Relaxed structures: IrNi3Cu2

In IrNi3Cu2, a fraction x of the Ni atoms was replaced by Ru. Every composition used one cell of 12 atoms with 6 of these sites, and the atoms and the lattice relaxed.

IrNi3Cu2 (P-3m1), spin-polarized, relaxed in PBEsol:
{"group": "P-3m1", "cell": {"a": 5.036, "c": 6.204}, "sites": [["Cu", "1a", 0, 0, 0], ["Cu", "3e", 0, 0.5, 0], ["Ir", "2d", "1/3", "2/3", 0.3399], ["Ni", "6i", 0.1642, 0.3283, 0.6672]]}

IrNi2RuCu2 (C2/m), relaxed in HSE06:
{"group": "C2/m", "cell": {"a": 8.894, "b": 5.117, "c": 6.373, "beta": 91.34}, "sites": [["Cu", "2a", 0, 0, 0], ["Cu", "2b", 0, 0.5, 0], ["Cu", "4e", 0.25, 0.25, 0], ["Ir", "4i", 0.1684, 0.5, 0.6587], ["Ni", "8j", 0.076, 0.2499, 0.3294], ["Ru", "4i", 0.1674, 0, 0.6534]]}

IrNiRu2Cu2 (C2/m), relaxed in HSE06:
{"group": "C2/m", "cell": {"a": 9.143, "b": 5.166, "c": 6.428, "beta": 90.79}, "sites": [["Cu", "2a", 0, 0, 0], ["Cu", "2b", 0, 0.5, 0], ["Cu", "4e", 0.25, 0.25, 0], ["Ir", "4i", 0.1678, 0.5, 0.3376], ["Ni", "4i", 0.1674, 0, 0.333], ["Ru", "8j", 0.08, 0.2402, 0.6579]]}

Ir2NiRu5Cu4 (Cm), relaxed in HSE06:
{"group": "Cm", "cell": {"a": 9.204, "b": 5.234, "c": 6.448, "beta": 90.51}, "sites": [["Cu", "2a", 0.4987, 0.5, 0.9969], ["Cu", "2a", 0.4998, 0, 0.0042], ["Cu", "4b", 0.2509, 0.2515, 0.9958], ["Ir", "2a", 0.1707, 0.5, 0.3303], ["Ir", "2a", 0.3348, 0, 0.666], ["Ni", "2a", 0.3341, 0.5, 0.6682], ["Ru", "2a", 0.1643, 0, 0.3421], ["Ru", "4b", 0.0797, 0.2467, 0.6559], ["Ru", "4b", 0.4183, 0.2539, 0.3444]]}

IrRu3Cu2 (P-3m1), relaxed in HSE06:
{"group": "P-3m1", "cell": {"a": 5.323, "c": 6.453}, "sites": [["Cu", "1a", 0, 0, 0], ["Cu", "3e", 0, 0.5, 0], ["Ir", "2d", "1/3", "2/3", 0.3355], ["Ru", "6i", 0.1632, 0.3265, 0.6572]]}
